Crystal record: Dy6Eu4Si17 (Imm2)

The starting structure is that of Dy10Si17 (Imm2), with the Dy on one of its sites replaced by Eu.

VASP relaxed the atoms and the lattice in PBE+U, with PBE PAW potentials (Si, Eu, Dy_3), a 520 eV cutoff, Gaussian smearing of 0.1 eV, U = 6 eV on Eu f and 4×4×4 k-points along the computed cell's own vectors. The spins are collinear and spin–orbit coupling is left out, so no moment has an orbital part. An atom's moment is the part within a sphere round it, so the atoms' moments needn't add up to the cell's. In a test, a search of spin orders like the one below ended with antiparallel spins for three in four known antiferromagnets, and with parallel ones for seven in eight ferromagnets.

Computing times, on virtual CPUs of a shared Intel Xeon server
Method | k-points | Work | Runs | Total CPU time
PBE+U (VASP) | 4×4×4 | 1 cell of 27 atoms, relaxed | 5 | 30 h
A total includes any relaxation, mostly from another method's geometry, and further runs for band edges, spin states, other properties or references, whose cells and meshes can differ.

The 4f electrons of Dy are frozen in the core, as in Dy³⁺, so no computed moment includes theirs. By Hund's rules the free ion has 10 μB, from spin and orbit together, and a crystal's field can lower that. The PBE+U formation energy is against the pure elements, each relaxed by the same method, and has no fitted corrections. In a test on known compounds, such values lay typically 0.05 eV per atom from measured enthalpies, and over 0.18 in one case of ten. It doesn't show whether the crystal is stable against other compounds.

The crystal is orthorhombic, Imm2 (No. 44), with a = 8.393 Å, b = 19.617 Å, c = 6.919 Å. These and the sites are of the conventional cell, and the computed one has 27 atoms.

Element | Site | Position | Spin moment in PBE+U, without the 4f electrons of Dy (μB)
Si | 4d | 0, 0.2145, 0.9523 | 0.00
Si | 4d | 0, 0.2991, 0.4029 | 0.00
Si | 2b | 0, 1/2, 0.0784 | −0.01
Si | 4d | 0, 0.2011, 0.6012 | 0.00
Si | 4d | 0, 0.3975, 0.6067 | 0.00
Si | 4d | 0, 0.0922, 0.4382 | 0.00
Si | 2b | 0, 1/2, 0.4288 | −0.01
Si | 4d | 0, 0.3859, 0.9446 | 0.00
Si | 4d | 0, 0.1036, 0.1021 | 0.00
Si | 2a | 0, 0, 0.9301 | −0.01
Eu | 8e | 0.2539, 0.4000, 0.2653 | 6.68
Dy | 4c | 0.2535, 0, 0.2593 | 0.01
Dy | 8e | 0.2480, 0.2000, 0.2622 | 0.00

Property | Method and value
Net spin moment of the 27-atom cell, without the 4f electrons of Dy | PBE+U gives 28.45 μB
Formation energy | PBE+U gives −0.548 eV/atom
Volume | PBE+U gives 21.10 Å³ per atom

In PBE+U the state given has parallel spins, and no gap or one of under 0.1 eV. Its spins started with sizes of 7 μB on Eu. The crystal was first relaxed from a start with parallel spins, and two other patterns of signs were then tried at that geometry. The first state is the one given. The nearest other had antiparallel spins that cancel, and lay within 1 meV per atom of Eu of it, above or below. So small a difference leaves the true order open. The relaxation kept the symmetry of the atoms and their starting spins. Any distortions of under 0.02 Å were then averaged out.